Relaxed structures: LiMnAs

One point defect at a time was put into LiMnAs: Mn-on-Li antisite; As-on-Mn antisite; As vacancy. The perfect cell has 24 atoms. Its lattice was held, and the atoms relaxed.

A neutral Mn-on-Li antisite in LiMnAs (P4/nmm), 24-atom cell, spin-polarized, relaxed in PBEsol (VASP):
24
Lattice="-4.0697 4.0697 0 -4.0697 -4.0697 0 4.0697 0 12.0773" pbc="T T T"
Mn -4.07 0 0.042
Mn 0 0 0.042
Mn -2.035 2.035 0.033
Mn -2.035 -2.035 0.06
As -6.105 0.023 1.454
As -2.035 -0.023 1.454
Mn -2.035 -2.035 3.004
Li -4.07 0 3.011
Li 0 0 3.011
Li -2.035 2.035 3.003
As -4.031 -2.035 4.583
As -4.108 2.035 4.583
Mn -2.035 -2.035 5.971
Mn -4.07 0 6.016
Mn 0 0 6.016
Mn -2.035 2.035 5.965
As -2.035 0.001 7.402
As 2.035 -0.001 7.402
Li -2.035 -2.035 9.065
Li -4.07 0 9.07
Li 0 0 9.07
Li -2.035 2.035 9.079
As 0.005 -2.035 10.719
As -0.005 2.035 10.719

A neutral As vacancy in LiMnAs (P4/nmm), 24-atom cell, spin-polarized, relaxed in PBEsol (VASP):
23
Lattice="-4.0697 4.0697 0 -4.0697 -4.0697 0 4.0697 0 12.0773" pbc="T T T"
Mn -2.035 -2.035 0.031
Mn -4.07 0 0.03
Mn 0 0 0.03
Mn -2.035 2.035 0.031
As -6.105 0 1.446
As -2.035 0 1.446
Li -2.028 -2.035 3.072
Li -4.07 0.015 3.069
Li 0 -0.015 3.069
Li -2.041 2.035 3.072
As -4.07 2.035 4.708
Mn -2.2 -2.035 5.952
Mn -4.07 -0.164 5.952
Mn 0 0.164 5.952
Mn -1.87 2.035 5.952
As -2.035 0 7.394
As 2.035 0 7.394
Li -2.031 -2.035 9.034
Li -4.07 0.003 9.034
Li 0 -0.003 9.034
Li -2.039 2.035 9.034
As 0 -2.035 10.697
As 0 2.035 10.698
